Relaxed structures: In2GaAs2Sb

Films of In2GaAs2Sb with (10-10) faces were cut to different thicknesses. Each has the bulk's composition, and bare surfaces. Indices refer to the conventional cell of the ordered crystal (P-3m1). The in-plane lattice was held at the bulk's, and all atoms relaxed.

In2GaAs2Sb (P-3m1), relaxed in PBEsol (our DFT code):
{"group": "P-3m1", "cell": {"a": 3.941, "c": 10.172}, "sites": [["As", "2d", "1/3", "2/3", 0.1422], ["Ga", "1a", 0, 0, 0], ["In", "2d", "1/3", "2/3", 0.7001], ["Sb", "1b", 0, 0, 0.5]]}

In2GaAs2Sb (P-3m1), relaxed in r2SCAN (VASP):
{"group": "P-3m1", "cell": {"a": 3.978, "c": 10.205}, "sites": [["As", "2d", "1/3", "2/3", 0.144], ["Ga", "1a", 0, 0, 0], ["In", "2d", "1/3", "2/3", 0.7001], ["Sb", "1b", 0, 0, 0.5]]}

The (10-10) surface of In2GaAs2Sb (P-3m1), 3.4 Å film, relaxed in PBEsol (our DFT code):
6
Lattice="3.9404 0 0 0 10.1717 0 0 0 15.2732" pbc="T T F"
In 0 6.699 6.308
As 0 1.443 7.13
Ga 1.97 0 7.637
Sb 1.97 5.086 7.637
As 0 8.728 8.143
In 0 3.473 8.965

The (10-10) surface of In2GaAs2Sb (P-3m1), 3.4 Å film, relaxed in r2SCAN (VASP):
6
Lattice="3.9783 0 0 0 10.2033 0 0 0 15.2732" pbc="T T F"
In 0 6.764 6.396
As 0 1.394 7.037
Ga 1.989 0 7.637
Sb 1.989 5.102 7.637
As 0 8.809 8.236
In 0 3.439 8.877

The (10-10) surface of In2GaAs2Sb (P-3m1), 6.8 Å film, relaxed in PBEsol (our DFT code):
12
Lattice="3.9404 0 0 0 10.1717 0 0 0 18.683" pbc="T T F"
In 0 7.375 5.652
As 0 1.526 6.867
Sb 1.97 5.985 7.645
As 0 9.113 7.972
Ga 1.97 0.707 8.221
In 0 3.863 8.217
In 1.97 6.309 10.466
Ga 0 9.464 10.462
As 1.97 1.058 10.711
Sb 0 4.187 11.038
As 1.97 8.645 11.816
In 1.97 2.797 13.031

The (10-10) surface of In2GaAs2Sb (P-3m1), 6.8 Å film, relaxed in r2SCAN (VASP):
12
Lattice="3.9783 0 0 0 10.2033 0 0 0 18.683" pbc="T T F"
In 0 7.356 5.646
As 0 1.538 6.904
Sb 1.989 5.782 7.532
As 0 9.218 7.945
Ga 1.989 0.684 8.238
In 0 3.807 8.373
In 1.989 6.397 10.31
Ga 0 9.519 10.445
As 1.989 0.985 10.738
Sb 0 4.421 11.151
As 1.989 8.666 11.779
In 1.989 2.847 13.037

The (10-10) surface of In2GaAs2Sb (P-3m1), 10.2 Å film, relaxed in PBEsol (our DFT code):
18
Lattice="3.9404 0 0 0 10.1717 0 0 0 22.0928" pbc="T T F"
In 0 6.415 5.684
As 0 9.202 6.8
Sb 1.97 4.464 7.037
Ga 1.97 0.097 7.799
In 0 3.114 8.873
In 1.97 6.385 9.148
As 0 8.24 9.09
As 1.97 1.373 9.837
Ga 0 0 11.046
Sb 0 5.086 11.046
As 1.97 8.799 12.255
In 1.97 3.787 12.945
As 0 1.932 13.003
In 0 7.057 13.22
Ga 1.97 10.075 14.294
Sb 1.97 5.707 15.056
As 0 0.97 15.293
In 0 3.757 16.409

The (10-10) surface of In2GaAs2Sb (P-3m1), 10.2 Å film, relaxed in r2SCAN (VASP):
18
Lattice="3.9783 0 0 0 10.2033 0 0 0 22.0928" pbc="T T F"
In 0 6.395 5.415
As 0 9.175 6.808
Sb 1.989 4.558 7.007
Ga 1.989 0.081 7.714
In 0 3.153 8.829
As 0 8.26 9.113
In 1.989 6.437 9.154
As 1.989 1.373 9.738
Ga 0 0 11.046
Sb 0 5.102 11.046
As 1.989 8.831 12.355
In 1.989 3.766 12.939
As 0 1.944 12.98
In 0 7.051 13.264
Ga 1.989 10.122 14.379
Sb 1.989 5.646 15.086
As 0 1.028 15.285
In 0 3.808 16.678

The (10-10) surface of In2GaAs2Sb (P-3m1), 13.6 Å film, relaxed in PBEsol (our DFT code):
24
Lattice="3.9404 0 0 0 10.1717 0 0 0 25.5026" pbc="T T F"
In 0 7.209 6.583
As 0 1.064 6.76
Sb 1.97 5.087 7.312
Ga 1.97 0.256 8.066
In 0 3.114 8.522
As 0 8.819 8.853
In 1.97 6.848 9.697
As 1.97 1.69 10.149
Sb 0 4.925 10.94
Ga 0 0.209 11.137
As 1.97 8.757 11.965
In 1.97 3.145 12.488
In 0 7.027 13.015
As 0 1.415 13.537
Ga 1.97 9.962 14.366
Sb 1.97 5.247 14.562
As 0 8.482 15.353
In 0 3.324 15.805
As 1.97 1.353 16.649
In 1.97 7.057 16.98
Ga 0 9.916 17.437
Sb 0 5.085 18.191
As 1.97 9.108 18.743
In 1.97 2.963 18.92
